Computed properties of In2B3P5 (Imm2)

In2B3P5 was derived from Al2B3N5 (Imm2; itself made from BN by substitution) by replacing Al by In, then replacing N by P.

VASP relaxed the cell in r2SCAN, with PBE PAW potentials (B, P, In_d), a 520 eV cutoff, Gaussian smearing of 0.1 eV. A copy was also relaxed with PBEsol (VASP) and the machine-learned potential PET-OMAD-S.

Computing times, on virtual CPUs of a shared server
Method | k-points | Work | Runs | Total CPU time
r2SCAN (VASP) | 9×9×9 | 3 cells of 10 atoms, relaxed | 25 | 3.1 h
PBEsol (VASP) | 9×9×9 | 3 cells of 10 atoms, relaxed | 23 | 94 min
r2SCAN+rVV10 (VASP) | 9×9×9 | 3 cells of 10 atoms, fixed geometry | 16 | 2.5 h
PET-OMAD-S | n/a | 3 cells of 10 atoms, relaxed, some with phonons and elastic constants | 219 | 2.3 min
This crystal was computed as one of a series. A total includes any relaxation, mostly from another method's geometry, and further runs for band edges, spin states, other properties or references, whose cells and meshes can differ.

The formation energy's elemental references include orthorhombic P. The density of states is a broadened average over interpolated bands, and can be 20% or more from the value at the Fermi level itself.

{"space_group": "Imm2 (No. 44)", "abc_angstrom": [3.502, 17.665, 5.276], "angles": [90, 90, 90], "sites": [["B", "4d", 0, 0.2035, 0.0115], ["B", "2a", 0, 0, 0.9911], ["P", "4d", 0, 0.2805, 0.2984], ["P", "4d", 0, 0.1, 0.1731], ["P", "2b", 0, 0.5, 0.2925], ["In", "4d", 0, 0.3912, 0.0002]]}

At 0 K, PET-OMAD-S finds no imaginary vibration in a supercell of 80 atoms.

Property | r2SCAN | PBEsol | PET-OMAD-S
Band gap (eV) | 0.31 | 0.00 | n/a
Formation energy (eV/atom) | −0.104 | −0.042 | −0.060
Volume per atom (Å³) | 16.32 | 16.03 | 15.99
Bulk modulus (GPa) | n/a | n/a | 110
Density of states at E_F (states/eV per atom) | n/a | 0.04 | n/a

In r2SCAN the gap is indirect; the valence edge is mainly P p.